Relaxed structures: TiNb

In TiNb, every Ti atom was replaced by Sc, Zr, Hf or Ta. Each began in the structure of TiNb, and the atoms and the lattice relaxed within its symmetry.

ScNb (R-3m), relaxed in PBE (VASP):
{"group": "R-3m", "cell": {"a": 3.058, "c": 15.134}, "sites": [["Nb", "3b", 0, 0, 0.5], ["Sc", "3a", 0, 0, 0]]}

ZrNb (R-3m), unstable to distortion according to a learned potential, relaxed in PBE (VASP):
{"group": "R-3m", "cell": {"a": 3.086, "c": 15.066}, "sites": [["Nb", "3b", 0, 0, 0.5], ["Zr", "3a", 0, 0, 0]]}

HfNb (R-3m), unstable to distortion according to a learned potential, relaxed in PBE (VASP):
{"group": "R-3m", "cell": {"a": 3.078, "c": 14.919}, "sites": [["Hf", "3a", 0, 0, 0], ["Nb", "3b", 0, 0, 0.5]]}

HfNb (R-3m), held on the lattice of TiNb, relaxed in PBE (VASP):
{"group": "R-3m", "cell": {"a": 2.945, "c": 14.369}, "sites": [["Hf", "3a", 0, 0, 0], ["Nb", "3b", 0, 0, 0.5]]}
